Relaxed structures: AlB2P2As

A uniaxial stress strained AlB2P2As along [010]. Positive strain is tensile. Indices refer to the conventional cell of the ordered crystal (Imm2). On the tetragonal axes of the simpler crystal in which P and As aren't told apart, [010] is of the type <100>. The atoms and the rest of the lattice relaxed, so that the only stress is the imposed one.

AlB2P2As (Imm2), -1% uniaxial strain along [010], relaxed in PBEsol (GPAW):
{"group": "Imm2", "cell": {"a": 3.403, "b": 3.414, "c": 15.292}, "sites": [["Al", "2a", 0, 0, 0.329], ["As", "2b", 0, 0.5, 0.4369], ["B", "2a", 0, 0, 0.0145], ["B", "2a", 0, 0, 0.6569], ["P", "2b", 0, 0.5, 0.0851], ["P", "2b", 0, 0.5, 0.7276]]}

AlB2P2As (Imm2), -2% uniaxial strain along [010], relaxed in PBEsol (GPAW):
{"group": "Imm2", "cell": {"a": 3.368, "b": 3.416, "c": 15.333}, "sites": [["Al", "2a", 0, 0, 0.3293], ["As", "2b", 0, 0.5, 0.4367], ["B", "2a", 0, 0, 0.0147], ["B", "2a", 0, 0, 0.657], ["P", "2b", 0, 0.5, 0.085], ["P", "2b", 0, 0.5, 0.7273]]}

AlB2P2As (Imm2), -3% uniaxial strain along [010], relaxed in PBEsol (GPAW):
{"group": "Imm2", "cell": {"a": 3.334, "b": 3.418, "c": 15.374}, "sites": [["Al", "2a", 0, 0, 0.3295], ["As", "2b", 0, 0.5, 0.4366], ["B", "2a", 0, 0, 0.0149], ["B", "2a", 0, 0, 0.6571], ["P", "2b", 0, 0.5, 0.085], ["P", "2b", 0, 0.5, 0.727]]}

AlB2P2As (Imm2), -3% uniaxial strain along [010], other dimensions held, relaxed in PBEsol (GPAW):
{"group": "Imm2", "cell": {"a": 3.334, "b": 3.414, "c": 15.26}, "sites": [["Al", "2a", 0, 0, 0.3294], ["As", "2b", 0, 0.5, 0.4366], ["B", "2a", 0, 0, 0.015], ["B", "2a", 0, 0, 0.6571], ["P", "2b", 0, 0.5, 0.085], ["P", "2b", 0, 0.5, 0.7269]]}
